Computed properties of Pb4GeSe3Te2 (R-3m)

Pb4GeSe3Te2 was built from Pb4SnSe3Te2 (R-3m; itself made from Pb4SnSe5 by substitution) by replacing Sn by Ge.

Method
Our DFT code relaxed the cell in HSE06, with our DFT code's soft PAW datasets, plane waves to 420 eV, Gaussian smearing of 0.02 eV. A copy was also relaxed with r2SCAN (our DFT code) and the machine-learned potential PET-OMat-S.

Computing times, on virtual CPUs of a shared AMD EPYC server
Method | k-points | One run
HSE06 (our DFT code) | 6×6×6 | 47 s on 12 CPUs
r2SCAN (our DFT code) | 6×6×6 | 74 s on 1 CPU
mBEEF (VASP) | 6×6×6 | not given
r2SCAN+rVV10 (our DFT code) | 6×6×6 | 52 s on 1 CPU
PBE0 (our DFT code) | 4×4×4 | 52 s on 4 CPUs
PET-OMat-S | n/a | under 1 s on 1 CPU
One run is the wall time to compute the 10-atom cell from scratch, at fixed geometry with those k-points, plus any analysis of its bands, orbitals and charges, which differs between methods. Semilocal runs correct the energies, forces and stresses of PBE0 (our DFT code) for a coarse k-mesh, and a single run's time leaves them out.

A machine-learned potential finds that this structure, once disturbed, distorts and gains at least 11 meV per atom. Spin-orbit coupling is left out of the properties listed below, though the crystal holds Pb and Te.

Properties
Property | Method and value
Band gap (eV) | HSE06 gives 0.68, r2SCAN gives 0.56
Formation energy (eV/atom) | HSE06 gives −0.427, r2SCAN gives −0.469, PET-OMat-S gives −0.406
Volume per atom (Å³) | HSE06 gives 29.79, r2SCAN gives 29.96, PET-OMat-S gives 30.54
Bulk modulus (GPa) | PET-OMat-S gives 43

In HSE06 the gap is direct. PBE0 typically makes a semiconductor's gap 0.5 eV too wide. The hybrid PBE0 in our DFT code disagrees on the band gap, giving 1.22 eV. The tight-binding model GFN1-xTB disagrees on the volume per atom, giving 26.02 Å³.

Stability
At 0 K, PET-OMat-S finds it unstable, with imaginary vibration at the zone centre (down to 75i cm⁻¹).

Structure
The crystal is trigonal (R-3m). Its primitive cell in extended XYZ format, in Å:
10
Lattice="-4.3751 0 0 2.1875 -3.7889 0 2.1875 1.263 17.9683" pbc="T T T"
Se 0 -2.526 1.46
Se 2.188 -1.263 8.984
Se 0 0 16.509
Ge 0 0 0
Te 0 0 5.227
Te 0 -2.526 12.742
Pb 2.188 -1.263 14.74
Pb 0 0 10.749
Pb 0 -2.526 7.219
Pb -2.188 -1.263 3.229